Relaxed structures: Zr2NbAg

The outermost plane of Ag on both faces of a (110) film of Zr2NbAg was replaced by Li, Cd or Au. The film has 12 atoms in its cell. They relaxed, at the in-plane lattice that an earlier step gave it.

A (110) film of Zr2NbAg, about 7 Å thick, relaxed in PBEsol (our DFT code):
12
Lattice="6.7386 0 0 0 4.8192 0 0 0 17.8192" pbc="T T F"
Zr 1.563 2.41 6.526
Zr 5.176 2.41 6.526
Nb 0 0 6.637
Ag 3.369 0 6.592
Zr 1.617 0 8.91
Zr 5.122 0 8.91
Nb 0 2.41 8.91
Ag 3.369 2.41 8.91
Nb 0 0 11.182
Ag 3.369 0 11.227
Zr 1.563 2.41 11.293
Zr 5.176 2.41 11.293

A (110) film of Zr2NbAg, about 7 Å thick, relaxed in r2SCAN (VASP):
12
Lattice="6.7386 0 0 0 4.8192 0 0 0 17.8192" pbc="T T F"
Ag 3.369 0 6.543
Zr 1.569 2.41 6.471
Zr 5.17 2.41 6.471
Nb 0 0 6.603
Zr 1.621 0 8.91
Zr 5.117 0 8.91
Nb 0 2.41 8.91
Ag 3.369 2.41 8.91
Nb 0 0 11.216
Ag 3.369 0 11.276
Zr 1.569 2.41 11.349
Zr 5.17 2.41 11.349

A (110) film of Zr2NbAg, about 7 Å thick, with Li for the outermost Ag, relaxed in PBEsol (our DFT code):
12
Lattice="6.7386 0 0 0 4.8192 0 0 0 17.7681" pbc="T T F"
Li 3.369 0 6.247
Nb 0 0 6.635
Zr 1.508 2.41 6.552
Zr 5.231 2.41 6.552
Zr 1.621 0 8.884
Zr 5.118 0 8.884
Nb 0 2.41 8.884
Ag 3.369 2.41 8.884
Nb 0 0 11.133
Zr 1.508 2.41 11.216
Zr 5.231 2.41 11.216
Li 3.369 0 11.521

A (110) film of Zr2NbAg, about 7 Å thick, with Cd for the outermost Ag, relaxed in PBEsol (our DFT code):
12
Lattice="6.7386 0 0 0 4.8192 0 0 0 17.7681" pbc="T T F"
Cd 3.369 0 6.397
Zr 1.539 2.41 6.48
Zr 5.2 2.41 6.48
Nb 0 0 6.603
Zr 1.607 0 8.884
Zr 5.131 0 8.884
Nb 0 2.41 8.884
Ag 3.369 2.41 8.884
Nb 0 0 11.165
Zr 1.539 2.41 11.288
Zr 5.2 2.41 11.288
Cd 3.369 0 11.371

A (110) film of Zr2NbAg, about 7 Å thick, with Cd for the outermost Ag, relaxed in r2SCAN (VASP):
12
Lattice="6.7386 0 0 0 4.8192 0 0 0 17.7681" pbc="T T F"
Cd 3.369 0 6.34
Zr 1.547 2.41 6.427
Zr 5.192 2.41 6.427
Nb 0 0 6.557
Zr 1.613 0 8.884
Zr 5.125 0 8.884
Nb 0 2.41 8.884
Ag 3.369 2.41 8.884
Nb 0 0 11.211
Zr 1.547 2.41 11.341
Zr 5.192 2.41 11.341
Cd 3.369 0 11.428

A (110) film of Zr2NbAg, about 7 Å thick, with Au for the outermost Ag, relaxed in PBEsol (our DFT code):
12
Lattice="6.7386 0 0 0 4.8192 0 0 0 17.7681" pbc="T T F"
Zr 1.605 2.41 6.489
Zr 5.134 2.41 6.489
Nb 0 0 6.62
Au 3.369 0 6.629
Zr 1.628 0 8.884
Zr 5.11 0 8.884
Nb 0 2.41 8.884
Ag 3.369 2.41 8.884
Nb 0 0 11.148
Au 3.369 0 11.139
Zr 1.605 2.41 11.279
Zr 5.134 2.41 11.279

A (110) film of Zr2NbAg, about 7 Å thick, with Au for the outermost Ag, relaxed in r2SCAN (VASP):
12
Lattice="6.7386 0 0 0 4.8192 0 0 0 17.7681" pbc="T T F"
Zr 1.609 2.41 6.439
Zr 5.13 2.41 6.439
Nb 0 0 6.586
Au 3.369 0 6.583
Zr 1.634 0 8.884
Zr 5.105 0 8.884
Nb 0 2.41 8.884
Ag 3.369 2.41 8.884
Nb 0 0 11.183
Au 3.369 0 11.185
Zr 1.609 2.41 11.329
Zr 5.13 2.41 11.329
